Relaxed structures: VFeS2F2

Hydrostatic pressure was applied to VFeS2F2. The atoms and the lattice relaxed at each pressure.

VFeS2F2 (Pmm2), at 8 GPa, spin-polarized, relaxed in rev-vdW-DF2 (VASP):
{"group": "Pmm2", "cell": {"a": 3.018, "b": 4.407, "c": 5.645}, "sites": [["F", "1b", 0, 0.5, 0.8293], ["F", "1c", 0.5, 0, 0.1678], ["Fe", "1d", 0.5, 0.5, 0.5871], ["S", "1b", 0, 0.5, 0.312], ["S", "1c", 0.5, 0, 0.7025], ["V", "1a", 0, 0, 0.4013]]}
